TaCoNiGa (F-43m)

TaCoNiGa was derived from TaCoNiAl (F-43m) by replacing Al by Ga.

How was it computed?
Structure relaxed by r2SCAN in our DFT code. Relaxed separately: the hybrid HSE06 (our DFT code) and PBEsol (our DFT code).

Computing times, on virtual CPUs of a shared AMD EPYC server
Method | k-points | One run
r2SCAN (our DFT code) | 11×11×11 | 25 s on 1 CPU
PBEsol (our DFT code) | 11×11×11 | 23 s on 1 CPU
v2-sregTM (VASP) | 11×11×11 | not given
MS2 (GPAW) | 11×11×11 | not given
HSE06 (our DFT code) | 9×9×9 | 57 s on 4 CPUs
HSE12s (our DFT code) | 9×9×9 | 70 s on 4 CPUs
RPA@r2SCAN (VASP) | n/a | not given
PBEsol+DMFT (w2dynamics) | 18×18×18 | not given
One run is the wall time to compute the 4-atom cell from scratch, at fixed geometry with those k-points, plus any analysis of its bands, orbitals and charges, which differs between methods. The RPA's time for a cell covers about twenty starts of its program, on the primitive cell and several k-meshes, which count as one run. DMFT's k-points and times are for primitive cells, which can have fewer atoms, and one run covers its bands and all the iterations of its loop.

r2SCAN: This metal's shear constants change too much with the k-mesh or smearing to give. The properties listed below are for a state with no moment on Co or Ni. HSE06 tends to make a metal's bands too wide and its moments too large, so a GGA is often nearer to measurement. The density of states is a broadened average over interpolated bands, and can be 20% or more from the value at the Fermi level itself. A review of the runs doubts the formation energy, bulk modulus, density of states and volume per atom from r2SCAN (our DFT code), MS2 (GPAW), HSE06 (our DFT code) and HSE12s (our DFT code), as a missing or small moment may come from starting with too little spin, or none.

Where are the atoms?
data_TaCoNiGa
_symmetry_space_group_name_H-M 'F-43m'
_symmetry_Int_Tables_number 216
_cell_length_a 5.903
_cell_length_b 5.903
_cell_length_c 5.903
_cell_angle_alpha 90
_cell_angle_beta 90
_cell_angle_gamma 90
loop_
_atom_site_label
_atom_site_fract_x
_atom_site_fract_y
_atom_site_fract_z
Ga1 0 0 0.5
Co1 0.25 0.25 0.25
Ni1 0.25 0.25 0.75
Ta1 0 0 0

What does the calculation predict?
Property | Method and value
Formation energy (eV/atom) | r2SCAN gives −0.272, HSE06 gives −0.179, PBEsol gives −0.352
Volume per atom (Å³) | r2SCAN gives 12.85, HSE06 gives 12.81, PBEsol gives 12.74
Bulk modulus (GPa) | r2SCAN gives 222, PBEsol gives 223
Density of states at E_F (states/eV per atom) | r2SCAN gives 0.94, HSE06 gives 0.71, PBEsol gives 0.97

It has no band gap in r2SCAN, and the states at the Fermi level are mainly Co d, Ni d and Ta d. It has none in HSE06 or HSE12s either. Local-orbital BLYP in the program SIESTA disagrees on the volume per atom, giving 13.76 Å³. Dynamical mean-field theory (PBEsol+DMFT in w2dynamics; U = 7.3 eV and J = 0.88 eV on Co d; U = 8.5 eV and J = 0.93 eV on Ni d) describes the paramagnet at 600 K. Such results depend on U and J. The paramagnet is a Fermi liquid. It has a mass enhancement of 1.4 and no large unscreened d moment.

What is known of its stability?
At 0 K, PBEsol finds no imaginary vibration at the zone centre, though HSE06 finds it unstable against strain. The RPA's numerical error is about 5 meV per atom in a crystal with a clear gap and 15 in one without, or at times three times that, so it doesn't resolve smaller differences. Its formation energies count from magnetic elements whose own energies can be 0.1 to 0.2 eV per atom off. In RPA@r2SCAN (VASP), at the r2SCAN geometry, this crystal's formation energy from the elements is −0.303 eV/atom.